Relaxed structures: BiSI

In BiSI, one I atom in 8 was replaced by Cl, Se or Te. All runs used one cell of 24 atoms, in which the atoms and the lattice relaxed.

Cl substituting for I in BiSI (Pnma), 1 in 8, relaxed in r2SCAN+D3(BJ) (VASP):
24
Lattice="0 -8.3024 0 8.5508 0 0.043 0.052 4.1512 10.3338" pbc="T T T"
S 7.171 -5.209 0.586
S 7.171 -1.018 0.586
Bi 1.084 -5.233 1.357
Bi 1.084 -0.994 1.357
I 4.18 -7.265 1.768
I 4.189 -3.113 1.768
Cl 0.016 1.038 3.097
I 8.463 -3.113 3.509
Bi 5.404 -5.183 3.879
Bi 5.404 -1.044 3.879
S 2.932 -5.197 4.672
S 2.932 -1.03 4.672
S 5.707 1.038 5.642
S 5.651 -3.113 5.66
Bi 3.181 -3.113 6.45
Bi 3.233 1.038 6.456
I 0.119 -5.219 6.955
I 0.119 -1.008 6.955
I 4.415 -1.044 8.57
I 4.415 3.119 8.57
Bi 7.483 -3.113 9.136
Bi 7.508 1.038 9.154
S 1.412 -3.113 9.866
S 1.411 1.038 9.938

Cl substituting for I in BiSI (Pnma), 1 in 8, relaxed in rev-vdW-DF2 (VASP):
24
Lattice="0 -8.3125 0 8.5043 0 0.0344 0.0416 4.1562 10.2669" pbc="T T T"
S 7.116 -5.216 0.602
S 7.116 -1.018 0.602
Bi 1.122 -5.24 1.347
Bi 1.122 -0.995 1.347
I 4.162 -7.273 1.731
I 4.171 -3.117 1.734
Cl 0.016 1.039 3.112
I 8.418 -3.117 3.498
Bi 5.422 -5.191 3.858
Bi 5.422 -1.044 3.858
S 2.9 -5.203 4.599
S 2.9 -1.032 4.599
S 5.683 1.039 5.644
S 5.63 -3.117 5.66
Bi 3.109 -3.117 6.4
Bi 3.155 1.039 6.405
I 0.112 -5.229 6.878
I 0.112 -1.006 6.878
I 4.372 -1.044 8.535
I 4.372 3.122 8.535
Bi 7.389 -3.117 9.063
Bi 7.411 1.039 9.087
S 1.408 -3.117 9.767
S 1.41 1.039 9.841

Se substituting for I in BiSI (Pnma), 1 in 8, spin-polarized, relaxed in r2SCAN+D3(BJ) (VASP):
24
Lattice="0 -8.3374 0 8.5744 0 -0.0004 0 4.1687 10.2827" pbc="T T T"
S 7.231 -5.264 0.541
S 7.231 -0.989 0.541
Bi 1.132 -5.288 1.365
Bi 1.132 -0.965 1.365
I 4.2 -7.295 1.738
I 4.237 -3.127 1.744
Se 8.385 1.042 3.043
I 8.48 -3.127 3.402
Bi 5.39 -5.209 3.871
Bi 5.39 -1.044 3.871
S 2.904 -5.233 4.638
S 2.904 -1.02 4.638
S 5.614 -3.127 5.636
S 5.66 1.042 5.635
Bi 3.137 -3.127 6.414
Bi 3.191 1.042 6.448
I 0.061 -5.247 6.862
I 0.061 -1.007 6.862
I 4.365 -1.061 8.522
I 4.365 3.145 8.522
Bi 7.486 -3.127 9.029
Bi 7.554 1.042 9.067
S 1.391 -3.127 9.781
S 1.391 1.042 9.85

Se substituting for I in BiSI (Pnma), 1 in 8, spin-polarized, relaxed in rev-vdW-DF2 (VASP):
24
Lattice="0 -8.3437 0 8.5204 0 -0.0011 -0.0009 4.1718 10.1989" pbc="T T T"
S 7.167 -5.272 0.574
S 7.167 -0.985 0.574
Bi 1.172 -5.307 1.368
Bi 1.172 -0.951 1.368
I 4.177 -7.301 1.695
I 4.219 -3.129 1.707
Se 8.318 1.043 3.041
I 8.427 -3.129 3.394
Bi 5.42 -5.221 3.841
Bi 5.42 -1.037 3.841
S 2.876 -5.239 4.556
S 2.876 -1.019 4.556
S 5.597 -3.129 5.625
S 5.634 1.043 5.631
Bi 3.071 -3.129 6.351
Bi 3.111 1.043 6.389
I 0.053 -5.254 6.771
I 0.053 -1.004 6.771
I 4.333 -1.061 8.475
I 4.333 3.147 8.475
Bi 7.386 -3.129 8.951
Bi 7.465 1.043 9.008
S 1.391 -3.129 9.663
S 1.397 1.043 9.749

Te substituting for I in BiSI (Pnma), 1 in 8, spin-polarized, relaxed in r2SCAN+D3(BJ) (VASP):
24
Lattice="0 -8.373 0 8.6003 0 -0.0505 -0.0614 4.1865 10.2954" pbc="T T T"
S 7.273 -5.274 0.454
S 7.273 -1.006 0.454
Bi 1.154 -5.279 1.321
Bi 1.154 -1 1.321
I 4.23 -7.326 1.731
I 4.256 -3.14 1.739
Te 8.366 1.047 3.17
I 8.505 -3.14 3.305
Bi 5.369 -5.235 3.885
Bi 5.369 -1.045 3.885
S 2.877 -5.258 4.634
S 2.877 -1.022 4.634
S 5.59 -3.14 5.641
S 5.611 1.047 5.649
Bi 3.105 -3.14 6.404
Bi 3.14 1.047 6.445
I 0.02 -5.255 6.845
I 0.02 -1.025 6.845
I 4.309 -1.067 8.515
I 4.309 3.16 8.515
Bi 7.469 -3.14 8.971
Bi 7.516 1.047 8.991
S 1.341 -3.14 9.782
S 1.335 1.047 9.802

Te substituting for I in BiSI (Pnma), 1 in 8, spin-polarized, relaxed in rev-vdW-DF2 (VASP):
24
Lattice="0 -8.3756 0 8.5485 0 -0.0456 -0.0557 4.1878 10.2083" pbc="T T T"
S 7.213 -5.282 0.507
S 7.213 -0.999 0.507
Bi 1.202 -5.291 1.319
Bi 1.202 -0.991 1.319
I 4.205 -7.329 1.683
I 4.237 -3.141 1.693
Te 8.324 1.047 3.186
I 8.458 -3.141 3.307
Bi 5.401 -5.243 3.847
Bi 5.401 -1.039 3.847
S 2.85 -5.261 4.549
S 2.85 -1.021 4.549
S 5.578 -3.141 5.624
S 5.59 1.047 5.637
Bi 3.045 -3.141 6.338
Bi 3.066 1.047 6.379
I 0.012 -5.26 6.762
I 0.012 -1.021 6.762
I 4.285 -1.066 8.464
I 4.285 3.159 8.464
Bi 7.371 -3.141 8.907
Bi 7.424 1.047 8.941
S 1.345 -3.141 9.661
S 1.343 1.047 9.697
